Orthorhombic CaCe3Se2S2 from first principles

This crystal was modelled from CaLa3Se4 (Cmmm) by replacing La by Ce, then making a 2 + 2 superlattice of Se and S (010) planes.

Method
The geometry is from PBEsol (our DFT code, 420 eV cutoff) under symmetry constraints. Values from the machine-learned potential PET-OMat-S follow a separate relaxation.

Computing times, on virtual CPUs of a shared AMD EPYC server
Method | k-points | One run
PBEsol (our DFT code) | 8×4×3 | 2.2 min on 8 CPUs
PET-OMat-S | n/a | under 1 s on 1 CPU
One run is the wall time to compute the 16-atom cell from scratch, at fixed geometry with those k-points, plus any analysis of its bands, orbitals and charges, which differs between methods.

The formation energy's elemental references include the S8 molecule. The spins were started parallel, and another order may lie lower.

Properties
Method | Formation energy (eV/atom) | Spin moment per atom (μB) | Volume per atom (Å³) | Bulk modulus (GPa)
PBEsol | −1.930 | 0.30 | 23.64 | n/a
PET-OMat-S | −1.921 | n/a | 24.85 | 59

It has no band gap in PBEsol. r2SCAN in the program GPAW has no result, as it didn't converge within the allowed steps. OFR2 in the program VASP has no result, as it failed a test of convergence.

Stability
At 0 K, PET-OMat-S finds no imaginary vibration in a supercell of 32 atoms.

Structure
data_CaCe3Se2S2
_symmetry_space_group_name_H-M 'Pmm2'
_symmetry_Int_Tables_number 25
_cell_length_a 4.045
_cell_length_b 8.148
_cell_length_c 11.476
_cell_angle_alpha 90
_cell_angle_beta 90
_cell_angle_gamma 90
loop_
_atom_site_label
_atom_site_fract_x
_atom_site_fract_y
_atom_site_fract_z
Ca1 0 0 0.0056
Ca2 0 0.5 0.4928
S1 0.5 0.2472 0.0011
Se1 0.5 0.2558 0.5002
S2 0 0 0.2464
Se2 0 0.5 0.7471
S3 0 0.5 0.2504
Se3 0 0 0.7538
Ce1 0 0.5 0.0045
Ce2 0 0 0.4939
Ce3 0.5 0.2506 0.2448
Ce4 0.5 0.2508 0.7566